Relaxed structures: TaWSe4

Biaxial strain was applied to TaWSe4 in the (0001) plane. Positive strain is tensile. The atoms and the rest of the lattice relaxed, so that the only stress is the imposed one.

TaWSe4 (P-6m2), +0.5% biaxial strain in the (0001) plane, relaxed in rev-vdW-DF2 (VASP):
{"group": "P-6m2", "cell": {"a": 3.393, "c": 12.945}, "sites": [["Se", "2h", "1/3", "2/3", 0.3686], ["Se", "2i", "2/3", "1/3", 0.1277], ["Ta", "1f", "2/3", "1/3", 0.5], ["W", "1c", "1/3", "2/3", 0]]}

TaWSe4 (P-6m2), +1% biaxial strain in the (0001) plane, relaxed in rev-vdW-DF2 (VASP):
{"group": "P-6m2", "cell": {"a": 3.41, "c": 12.921}, "sites": [["Se", "2h", "1/3", "2/3", 0.3688], ["Se", "2i", "2/3", "1/3", 0.1275], ["Ta", "1f", "2/3", "1/3", 0.5], ["W", "1c", "1/3", "2/3", 0]]}

TaWSe4 (P-6m2), +1.5% biaxial strain in the (0001) plane, other dimensions held, relaxed in rev-vdW-DF2 (VASP):
{"group": "P-6m2", "cell": {"a": 3.426, "c": 12.969}, "sites": [["Se", "2h", "1/3", "2/3", 0.3697], ["Se", "2i", "2/3", "1/3", 0.1267], ["Ta", "1f", "2/3", "1/3", 0.5], ["W", "1c", "1/3", "2/3", 0]]}
